Orthorhombic Sc2YGaN4 from first principles

Sc2YGaN4 was modelled from Sc2InGaN4 (Pmmm; itself made from ScN by substitution) by replacing In by Y.

How was it computed?
Structure relaxed by PBEsol in the program VASP. Also run on that structure: G0W0@PBE (VASP). Relaxed separately: the machine-learned potential PET-OMat-S and r2SCAN (VASP).

Computing times, on virtual CPUs of a shared server
Method | k-points | One run
PBEsol (VASP) | 8×6×4 | 1.9 min on 1 CPU
r2SCAN (VASP) | 8×6×4 | 4 min on 1 CPU
PBE0 (VASP) | 4×3×2 | 6.3 min on 2 CPUs
G0W0@PBE (VASP) | 4×3×2 | 20 min on 16 CPUs
PET-OMat-S | n/a | under 1 s on 1 CPU
One run is the wall time to compute the 8-atom cell from scratch, at fixed geometry with those k-points, plus any analysis of its bands, orbitals and charges, which differs between methods.

The G0W0@PBE gap is rough, as its k-mesh is coarse.

What does the calculation predict?
Property | Method and value
Band gap (eV) | PBEsol gives 0.45, G0W0@PBE gives 1.30, r2SCAN gives 0.97
Formation energy (eV/atom) | PBEsol gives −1.481, PET-OMat-S gives −1.368
Volume per atom (Å³) | PBEsol gives 11.60, PET-OMat-S gives 11.98, r2SCAN gives 11.82
Bulk modulus (GPa) | PBEsol gives 198, PET-OMat-S gives 178
Harmonic-mean hole mass (m_e) | PBEsol gives 0.35
Shear modulus (GPa) | PBEsol gives 116, PET-OMat-S gives 104

In PBEsol the gap is direct; the valence edge is mainly N p; the conduction edge is mainly Sc d. The hybrid PBE0 in the program VASP disagrees on the band gap, giving 2.33 eV. PBE in the program GPAW has no result, as it didn't converge within the allowed steps.

What is known of its stability?
At 0 K, PBEsol finds it unstable, with imaginary vibration at the zone centre (down to 118i cm⁻¹).

Where are the atoms?
Orthorhombic, Pmmm (No. 47), with a = 3.177 Å, b = 4.637 Å, c = 6.299 Å
N 1e (0, 1/2, 0), 2s (1/2, 0, 0.271), 1g (0, 1/2, 1/2)
Sc 2t (1/2, 1/2, 0.260)
Ga 1c (0, 0, 1/2)
Y 1a (0, 0, 0)

Y has 6 N at 2.32 to 2.33 Å; Sc has 6 N at 2.19 to 2.32 Å; Ga has 6 N at 2.15 to 2.32 Å.